Relaxed structures: Fe5C2

Films of Fe5C2 with (001) faces were cut to different thicknesses. Each has the bulk's composition, and bare surfaces. The in-plane lattice was held at the bulk's, and all atoms relaxed.

Fe5C2 (C2/c), spin-polarized, relaxed in PBEsol:
{"group": "C2/c", "cell": {"a": 11.429, "b": 4.435, "c": 4.909, "beta": 97.47}, "sites": [["C", "8f", 0.1134, 0.1863, 0.5789], ["Fe", "4e", 0, 0.0683, 0.25], ["Fe", "8f", 0.0984, 0.4144, 0.9183], ["Fe", "8f", 0.2145, 0.0837, 0.3091]]}

Fe5C2 (C2/c), spin-polarized, relaxed in r2SCAN (doubtful):
{"group": "C2/c", "cell": {"a": 11.341, "b": 4.612, "c": 5.077, "beta": 98.43}, "sites": [["C", "8f", 0.1127, 0.1909, 0.585], ["Fe", "4e", 0, 0.0775, 0.25], ["Fe", "8f", 0.0951, 0.42, 0.9151], ["Fe", "8f", 0.2174, 0.0907, 0.3132]]}

The (001) surface of Fe5C2 (C2/c), 4.9 Å film, spin-polarized, relaxed in PBEsol:
14
Lattice="4.4352 0 0 -2.2176 5.7145 0 0 0 17.0984" pbc="T T F"
Fe 0.34 4.765 6.592
C 3.527 0.838 6.708
Fe 2.696 2.634 6.933
Fe -1.902 5.273 7.429
Fe 0.424 1.919 7.601
C 1.446 3.74 7.96
Fe 2.567 0.601 8.373
Fe -0.35 3.837 8.726
C 0.772 0.698 9.139
Fe 1.793 2.519 9.497
Fe 1.902 4.88 9.669
Fe -0.478 1.804 10.166
C -1.31 3.6 10.39
Fe -0.34 5.388 10.507

The (001) surface of Fe5C2 (C2/c), 4.9 Å film, spin-polarized, relaxed in r2SCAN (doubtful):
14
Lattice="4.6108 0 0 -2.3054 5.6702 0 0 0 17.0984" pbc="T T F"
C 3.747 0.777 6.645
Fe 0.33 4.683 6.586
Fe 2.82 2.56 6.873
Fe -1.989 5.193 7.427
Fe 0.451 1.912 7.544
C 1.532 3.671 7.957
Fe 2.604 0.607 8.291
Fe -0.298 3.797 8.808
C 0.774 0.733 9.142
Fe 1.855 2.491 9.554
Fe 1.989 4.88 9.672
Fe -0.514 1.843 10.225
C -1.441 3.627 10.453
Fe -0.33 5.391 10.512

The (001) surface of Fe5C2 (C2/c), 7.3 Å film, spin-polarized, relaxed in PBEsol:
21
Lattice="4.4352 0 0 -2.2176 5.7145 0 0 0 19.532" pbc="T T F"
Fe 0.328 4.637 6.618
C 3.542 0.789 6.654
Fe 2.7 2.659 6.905
Fe -1.925 5.249 7.451
Fe 0.378 1.965 7.574
C 1.435 3.746 8
Fe 2.601 0.593 8.268
Fe -0.364 3.91 8.887
C 0.826 0.643 8.973
Fe 1.821 2.507 9.448
Fe 1.861 4.917 9.766
Fe -0.396 1.612 10.084
Fe 1.854 0.209 10.645
C 3.043 3.476 10.559
Fe 0.383 3.525 11.264
C 3.652 0.373 11.532
Fe 2.596 2.154 11.958
Fe 2.511 4.584 12.081
Fe 0.483 1.46 12.627
C 1.325 3.33 12.878
Fe 0.328 5.196 12.914

The (001) surface of Fe5C2 (C2/c), 7.3 Å film, spin-polarized, relaxed in r2SCAN (doubtful):
21
Lattice="4.6108 0 0 -2.3054 5.6702 0 0 0 19.532" pbc="T T F"
Fe 0.294 4.62 6.541
C 3.752 0.832 6.574
Fe 2.819 2.622 6.81
Fe -2.011 5.253 7.382
Fe 0.436 2.022 7.482
C 1.522 3.753 7.923
Fe 2.637 0.605 8.162
C 0.851 0.634 8.936
Fe -0.357 3.885 8.892
Fe 1.871 2.496 9.426
Fe 1.888 4.879 9.766
Fe -0.434 1.591 10.106
Fe 1.948 0.202 10.64
C 3.157 3.453 10.596
Fe 0.332 3.482 11.37
C 3.828 0.334 11.609
Fe 2.741 2.065 12.05
Fe 2.6 4.504 12.15
Fe 0.514 1.465 12.722
C 1.446 3.255 12.958
Fe 0.294 5.137 12.991

The (001) surface of Fe5C2 (C2/c), 9.7 Å film, spin-polarized, relaxed in PBEsol:
28
Lattice="4.4352 0 0 -2.2176 5.7145 0 0 0 21.9656" pbc="T T F"
C 3.557 0.786 6.65
Fe 0.323 4.62 6.617
Fe 2.699 2.648 6.908
Fe -1.919 5.238 7.442
Fe 0.382 1.962 7.57
C 1.434 3.744 8.001
Fe 2.603 0.581 8.26
C 0.815 0.635 8.948
Fe -0.352 3.903 8.906
Fe 1.835 2.522 9.445
Fe 1.888 4.915 9.797
Fe -0.37 1.636 10.067
Fe 1.825 0.212 10.603
C 3.058 3.508 10.569
C 3.595 0.292 11.396
Fe 0.392 3.588 11.363
Fe 2.588 2.163 11.899
Fe 2.547 4.599 12.169
Fe 0.383 1.278 12.52
C 1.402 3.165 13.018
Fe 0.352 5.611 13.059
Fe -0.386 3.219 13.705
C 0.783 0.056 13.965
Fe 1.835 1.838 14.395
Fe 1.919 4.276 14.523
Fe 3.954 1.152 15.057
C 3.096 3.013 15.316
Fe -0.323 4.894 15.349

The (001) surface of Fe5C2 (C2/c), 9.7 Å film, spin-polarized, relaxed in r2SCAN (doubtful):
28
Lattice="4.6108 0 0 -2.3054 5.6702 0 0 0 21.9656" pbc="T T F"
C 3.798 0.836 6.548
Fe 0.321 4.655 6.525
Fe 2.873 2.634 6.776
Fe 0.485 2.033 7.443
Fe -1.982 5.258 7.353
C 1.575 3.757 7.87
Fe 2.671 0.633 8.145
Fe -0.291 3.896 8.841
C 0.847 0.673 8.878
Fe 1.907 2.527 9.415
Fe 1.935 4.901 9.734
Fe -0.395 1.648 10.077
Fe 1.91 0.168 10.535
C -1.358 3.536 10.534
C 3.663 0.234 11.431
Fe 0.396 3.602 11.431
Fe 2.701 2.122 11.889
Fe 2.676 4.539 12.232
Fe 0.399 1.243 12.55
C 1.459 3.097 13.088
Fe 0.291 5.544 13.125
Fe -0.366 3.137 13.821
C 0.73 0.013 14.096
Fe 1.82 1.738 14.522
Fe 1.982 4.182 14.613
Fe 4.043 1.136 15.19
C 3.118 2.934 15.418
Fe -0.321 4.785 15.441

The (001) surface of Fe5C2 (C2/c), 12.2 Å film, spin-polarized, relaxed in PBEsol:
35
Lattice="4.4352 0 0 -2.2176 5.7145 0 0 0 24.3992" pbc="T T F"
C 3.557 0.795 6.65
Fe 0.32 4.618 6.619
Fe 2.701 2.653 6.912
Fe -1.922 5.242 7.441
Fe 0.386 1.967 7.567
C 1.437 3.747 8.008
Fe 2.6 0.582 8.259
C 0.809 0.641 8.945
Fe -0.354 3.902 8.908
Fe 1.831 2.518 9.453
Fe 1.886 4.906 9.787
Fe -0.376 1.631 10.064
Fe 1.824 0.211 10.601
C 3.059 3.511 10.576
C 3.604 0.282 11.373
Fe 0.38 3.583 11.382
Fe 2.578 2.183 11.904
Fe 2.522 4.598 12.2
Fe 0.36 1.297 12.496
C 1.386 3.198 13.026
Fe 0.38 5.612 13.018
Fe -0.394 3.269 13.798
C -1.377 5.684 13.824
Fe 1.842 1.849 14.335
Fe 1.886 4.289 14.612
Fe 4.048 0.962 14.946
C 3.027 2.84 15.454
Fe -0.354 5.293 15.491
Fe 0.382 2.899 16.14
C 1.437 5.448 16.392
Fe 2.603 1.514 16.832
Fe 2.513 3.953 16.958
Fe 0.483 0.827 17.487
C 1.34 2.686 17.749
Fe 0.32 4.577 17.78
